Magnetic moments of Sc3Co2Ge3 (Cmcm)

The starting structure is Materials Project mp-31191.

Method
VASP relaxed the atoms and the lattice in PBE, with PBE PAW potentials (Sc_sv, Co, Ge_d), a 520 eV cutoff, Gaussian smearing of 0.1 eV and 7×7×2 k-points along the computed cell's own vectors. The spins are collinear and spin–orbit coupling is left out, so no moment has an orbital part. An atom's moment is the part within a sphere round it, so the atoms' moments needn't add up to the cell's.

Computing times, on virtual CPUs of a shared server
Method | k-points | Work | Runs | Total CPU time
PBE (VASP) | 7×7×2 | 1 cell of 16 atoms, relaxed | 6 | 5.9 h
A total includes any relaxation, mostly from another method's geometry, and further runs for band edges, spin states, other properties or references, whose cells and meshes can differ.

The PBE formation energy is against the pure elements, each relaxed by the same method, and has no fitted corrections. In a test on known compounds, such values lay typically 0.05 eV per atom from measured enthalpies, and over 0.18 in one case of ten. It doesn't show whether the crystal is stable against other compounds.

Structure
The crystal is orthorhombic (Cmcm). Its 16-atom cell in extended XYZ format, in Å:
16
Lattice="2.0238 -4.9405 0 2.0238 4.9405 0 0 0 13.2886" pbc="T T T"
Sc 2.024 -0.786 11.82
Sc 2.024 0.786 1.469
Sc 2.024 0.786 5.176
Sc 2.024 -0.786 8.113
Sc 2.024 -3.487 9.966
Sc 2.024 3.487 3.322
Co 2.024 2.056 11.977
Co 2.024 -2.056 1.312
Co 2.024 -2.056 5.332
Co 2.024 2.056 7.956
Ge 2.024 -3.713 12.761
Ge 2.024 3.713 0.527
Ge 2.024 3.713 6.117
Ge 2.024 -3.713 7.172
Ge 2.024 3.43 9.966
Ge 2.024 -3.43 3.322

Spin moments in μB, in the same order of atoms:
PBE: 0.00 0.00 0.00 0.00 0.00 0.00 0.00 0.00 0.00 0.00 0.00 0.00 0.00 0.00 0.00 0.00

Results
Net spin moment of the 16-atom cell: PBE gives 0.00 μB
Formation energy: PBE gives −0.737 eV/atom
Volume: PBE gives 16.61 Å³ per atom

In PBE the state given has no atom with a moment of 0.1 μB or more, and no gap or one of under 0.1 eV. Its spins started with sizes of 2.5 μB on Co. The crystal was first relaxed from a start with parallel spins, and two other patterns of signs were then tried at that geometry. Both ended with much the same moments as the first. An order that wasn't tried may lie lower. The relaxation kept the symmetry of the atoms and their starting spins. Any distortions of under 0.02 Å were then averaged out.

Experiment
The measured lattice constant a is 4.078 Å (Crystallography Open Database entry 1527681, 1991), while PBE gives 4.048 Å. The measured lattice constant b is 9.93 Å (Crystallography Open Database entry 1527681, 1991), while PBE gives 9.881 Å. The measured lattice constant c is 13.243 Å (Crystallography Open Database entry 1527681, 1991), while PBE gives 13.289 Å.